Relaxed structures: Sn4Se5S3

A uniaxial stress strained Sn4Se5S3 along [100]. Positive strain is tensile. Indices refer to the conventional cell of the ordered crystal (Cm). On the cubic axes of the simpler crystal in which Se and S aren't told apart, [100] is of the type <211>. The atoms and the rest of the lattice relaxed, so that the only stress is the imposed one.

Sn4Se5S3 (Cm), -1% uniaxial strain along [100], relaxed in PBE:
{"group": "Cm", "cell": {"a": 13.147, "b": 7.627, "c": 7.789, "beta": 125.12}, "sites": [["S", "2a", 0.1182, 0.5, 0.848], ["S", "2a", 0.1204, 0.5, 0.3854], ["S", "2a", 0.1334, 0, 0.4009], ["Se", "2a", 0.1229, 0, 0.8728], ["Se", "4b", 0.3719, 0.2533, 0.3706], ["Se", "4b", 0.3793, 0.2527, 0.877], ["Sn", "2a", 0.3756, 0, 0.6237], ["Sn", "2a", 0.3771, 0, 0.1269], ["Sn", "4b", 0.125, 0.2514, 0.6235]]}

Sn4Se5S3 (Cm), -0.5% uniaxial strain along [100], relaxed in PBE:
{"group": "Cm", "cell": {"a": 13.214, "b": 7.615, "c": 7.791, "beta": 125.19}, "sites": [["S", "2a", 0.1178, 0.5, 0.8479], ["S", "2a", 0.1196, 0.5, 0.3847], ["S", "2a", 0.1338, 0, 0.401], ["Se", "2a", 0.1237, 0, 0.8736], ["Se", "4b", 0.3725, 0.2537, 0.3711], ["Se", "4b", 0.3787, 0.2531, 0.8766], ["Sn", "2a", 0.3756, 0, 0.6237], ["Sn", "2a", 0.3771, 0, 0.1268], ["Sn", "4b", 0.125, 0.2514, 0.6235]]}

Sn4Se5S3 (Cm), +0.5% uniaxial strain along [100], relaxed in PBE:
{"group": "Cm", "cell": {"a": 13.346, "b": 7.593, "c": 7.795, "beta": 125.34}, "sites": [["S", "2a", 0.3655, 0.5, 0.5987], ["S", "2a", 0.3819, 0, 0.6167], ["S", "2a", 0.383, 0, 0.1524], ["Se", "2a", 0.3746, 0.5, 0.1249], ["Se", "4b", 0.1226, 0.2463, 0.1243], ["Se", "4b", 0.1262, 0.2457, 0.6281], ["Sn", "2a", 0.123, 0.5, 0.8732], ["Sn", "2a", 0.1244, 0.5, 0.3763], ["Sn", "4b", 0.375, 0.2486, 0.3765]]}

Sn4Se5S3 (Cm), +1% uniaxial strain along [100], relaxed in PBE:
{"group": "Cm", "cell": {"a": 13.413, "b": 7.582, "c": 7.797, "beta": 125.42}, "sites": [["S", "2a", 0.3652, 0.5, 0.5986], ["S", "2a", 0.3826, 0, 0.6174], ["S", "2a", 0.3833, 0, 0.1526], ["Se", "2a", 0.3738, 0.5, 0.1241], ["Se", "4b", 0.1232, 0.246, 0.1247], ["Se", "4b", 0.1256, 0.2454, 0.6277], ["Sn", "2a", 0.123, 0.5, 0.8733], ["Sn", "2a", 0.1244, 0.5, 0.3763], ["Sn", "4b", 0.375, 0.2486, 0.3765]]}

Sn4Se5S3 (Cm), +1% uniaxial strain along [100], other dimensions held, relaxed in PBE:
{"group": "Cm", "cell": {"a": 13.413, "b": 7.603, "c": 7.819, "beta": 125.54}, "sites": [["S", "2a", 0.3654, 0.5, 0.598], ["S", "2a", 0.3824, 0, 0.6164], ["S", "2a", 0.3831, 0, 0.1531], ["Se", "2a", 0.3741, 0.5, 0.1253], ["Se", "4b", 0.1229, 0.2468, 0.1244], ["Se", "4b", 0.1259, 0.2462, 0.6279], ["Sn", "2a", 0.123, 0.5, 0.8732], ["Sn", "2a", 0.1244, 0.5, 0.3763], ["Sn", "4b", 0.375, 0.2486, 0.3765]]}
